Computed properties of RuOs3Si4 (Im-3m)

RuOs3Si4 was modelled from OsSi (Pm-3m) by replacing 25% of the Os by Ru in an ordered pattern.

Structure relaxed by PBEsol in the program VASP. Relaxed separately: the machine-learned potential PET-OMAD-S.

Computing times, on virtual CPUs of a shared server
Method | k-points | One run
PBEsol (VASP) | 9×9×9 | 2.4 min on 1 CPU
PET-OMAD-S | n/a | under 1 s on 1 CPU
One run is the wall time to compute the 8-atom cell from scratch, at fixed geometry with those k-points, plus any analysis of its bands, orbitals and charges, which differs between methods.

The thermal expansion is from quasi-harmonic theory to first order, for the perfect crystal. Against 85 measured crystals, PBEsol's mean coefficient was typically 8% off in insulators and 12% in metals, mostly too low, and one time in ten a quarter off or more. The phonons were computed in supercells, with k-meshes of their own and a smearing of 0.3 eV. The learned potential's expansion is only a rough guide: typically 10% off PBEsol's, and at times a third or more. A metal's electrons add a small part, which the learned potential leaves out. The heat capacity is that of harmonic phonons and any free electrons at the static lattice, with the work of expansion. Against 97 measured crystals, PBEsol's heat capacity was typically 1.5% off, and one time in ten 5% or more.

{"space_group": "Im-3m (No. 229)", "abc_angstrom": [5.864, 5.864, 5.864], "angles": [90, 90, 90], "sites": [["Si", "8c", 0.25, 0.25, 0.25], ["Ru", "2a", 0, 0, 0], ["Os", "6b", 0, 0, 0.5]]}

Formation energy (eV/atom): PBEsol gives −0.494
Volume per atom (Å³): PBEsol gives 12.60, PET-OMAD-S gives 12.56
Mean linear thermal expansion coefficient at 300 K (10⁻⁶/K): PBEsol gives 7.24, PET-OMAD-S gives 8.56
Heat capacity at constant pressure at 300 K (J/(K·mol of atoms)): PBEsol gives 22.5, PET-OMAD-S gives 22.7

It has no band gap in PBEsol.

At 0 K, PBEsol finds no imaginary vibration at the zone centre.